Relaxed structures: ScGa2Al3N6

Films of ScGa2Al3N6 with (010) faces were cut to different thicknesses. Each has the bulk's composition, and bare surfaces. Indices refer to the conventional cell of the ordered crystal (C2/m). On the hexagonal axes of the simpler crystal in which Ga and Sc aren't told apart, (010) is of the type {11-20}. The in-plane lattice was held at the bulk's, and all atoms relaxed.

The (010) surface of ScGa2Al3N6 (C2/m), 4.5 Å film, relaxed in PBE:
12
Lattice="5.1842 0 0 -1.6874 4.8683 0 0 0 16.0542" pbc="T T F"
Ga 2.592 0 6.51
N 0.728 1.217 6.559
N 2.769 3.652 6.559
Al -0.844 2.434 6.651
Al 0 0 8.027
N 3.539 1.176 8.027
Sc 1.748 2.434 8.027
N -0.042 3.692 8.027
Al -0.844 2.434 9.403
Ga 2.592 0 9.544
N 0.728 1.217 9.495
N 2.769 3.652 9.495

The (010) surface of ScGa2Al3N6 (C2/m), 8.9 Å film, relaxed in PBE:
24
Lattice="5.1842 0 0 -1.6874 4.8683 0 0 0 20.5257" pbc="T T F"
N 0.763 1.225 6.546
N 2.733 3.643 6.546
Ga 2.592 0 6.577
Al -0.844 2.434 6.701
Al 0 0 7.834
Sc 1.748 2.434 7.922
N 3.555 1.174 7.956
N -0.058 3.694 7.956
Ga 2.592 0 9.576
N 0.809 1.198 9.579
Al -0.844 2.434 9.624
N 2.687 3.67 9.579
Al 0 0 10.901
N 3.531 1.236 10.947
N -0.034 3.632 10.947
Ga 1.748 2.434 10.95
Sc 2.592 0 12.604
N 0.785 1.26 12.57
N 2.712 3.608 12.57
Al -0.844 2.434 12.692
Al 0 0 13.824
Ga 1.748 2.434 13.949
N 3.577 1.209 13.98
N -0.08 3.659 13.98

The (010) surface of ScGa2Al3N6 (C2/m), 13.4 Å film, relaxed in PBE:
36
Lattice="5.1842 0 0 -1.6874 4.8683 0 0 0 24.9972" pbc="T T F"
Ga 2.592 0 6.571
N 0.765 1.218 6.558
N 2.732 3.65 6.558
Al -0.844 2.434 6.699
Al 0 0 7.874
Sc 1.748 2.434 7.937
N 3.556 1.183 7.972
N -0.059 3.685 7.972
Ga 2.592 0 9.542
N 0.812 1.18 9.569
Al -0.844 2.434 9.589
N 2.684 3.689 9.569
Al 0 0 10.966
N 3.531 1.252 10.964
Ga 1.748 2.434 10.985
N -0.034 3.616 10.964
Sc 2.592 0 12.499
N 0.772 1.231 12.499
Al -0.844 2.434 12.499
N 2.725 3.637 12.499
Al 0 0 14.031
N 3.531 1.252 14.033
Ga 1.748 2.434 14.012
N -0.034 3.616 14.033
N 0.812 1.18 15.429
Al -0.844 2.434 15.408
N 2.684 3.689 15.429
Ga 2.592 0 15.455
N 3.556 1.183 17.025
N -0.059 3.685 17.025
Al 0 0 17.123
Sc 1.748 2.434 17.06
Al -0.844 2.434 18.298
Ga 2.592 0 18.426
N 0.765 1.218 18.439
N 2.732 3.65 18.439
